Crystal record: Au3GeBi2 (I4/mmm)

Au3GeBi2 was built from Au3SnSb2 (I4/mmm) by replacing Sb by Bi, then replacing Sn by Ge.

How was it computed?
The geometry is from r2SCAN (our DFT code, 500 eV cutoff) under symmetry constraints. Values from PBEsol (our DFT code), the machine-learned potential SevenNet-0 and OFR2 (VASP) follow a separate relaxation.

Computing times, on virtual CPUs of a shared AMD EPYC server
Method | k-points | One run
r2SCAN (our DFT code) | 8×8×8 | 59 s on 1 CPU
PBEsol (our DFT code) | 8×8×8 | 33 s on 1 CPU
r2SCAN+SOC (our DFT code) | 8×8×8 | 72 s on 2 CPUs
OFR2 (VASP) | 8×8×8 | not given
HSE06 (our DFT code) | 7×7×7 | 60 s on 8 CPUs
HSE12s (our DFT code) | 7×7×7 | 60 s on 8 CPUs
SevenNet-0 | n/a | under 1 s on 1 CPU
One run is the wall time to compute the 6-atom cell from scratch, at fixed geometry with those k-points, plus any analysis of its bands, orbitals and charges, which differs between methods.

OFR2 is an orbital-free form of r2SCAN, made for metals, which takes the density's Laplacian in place of the kinetic energy density. The density of states is a broadened average over interpolated bands, and can be 20% or more from the value at the Fermi level itself.

Where are the atoms?
{"space_group": "I4/mmm (No. 139)", "abc_angstrom": [4.074, 4.074, 17.026], "angles": [90, 90, 90], "sites": [["Ge", "2b", 0, 0, 0.5], ["Bi", "4e", 0, 0, 0.1729], ["Au", "2a", 0, 0, 0], ["Au", "4e", 0, 0, 0.3483]]}

What is known of its stability?
At 0 K, r2SCAN finds it unstable, with imaginary vibration at the zone centre (down to 35i cm⁻¹). In r2SCAN it is unstable against its elements.

What does the calculation predict?
Property | r2SCAN | PBEsol | SevenNet-0 | OFR2
Formation energy (eV/atom) | 0.108 | 0.062 | 0.066 | 0.070
Volume per atom (Å³) | 23.55 | 22.96 | 24.17 | 22.94
Bulk modulus (GPa) | n/a | 87 | n/a | n/a
Density of states at E_F (states/eV per atom) | 0.43 | 0.43 | n/a | 0.44
Highest phonon at Γ (cm⁻¹) | 174 | n/a | 200 | n/a

It has no band gap in r2SCAN, and the states at the Fermi level are mainly Bi p and Ge p. It has none in HSE06 or HSE12s either.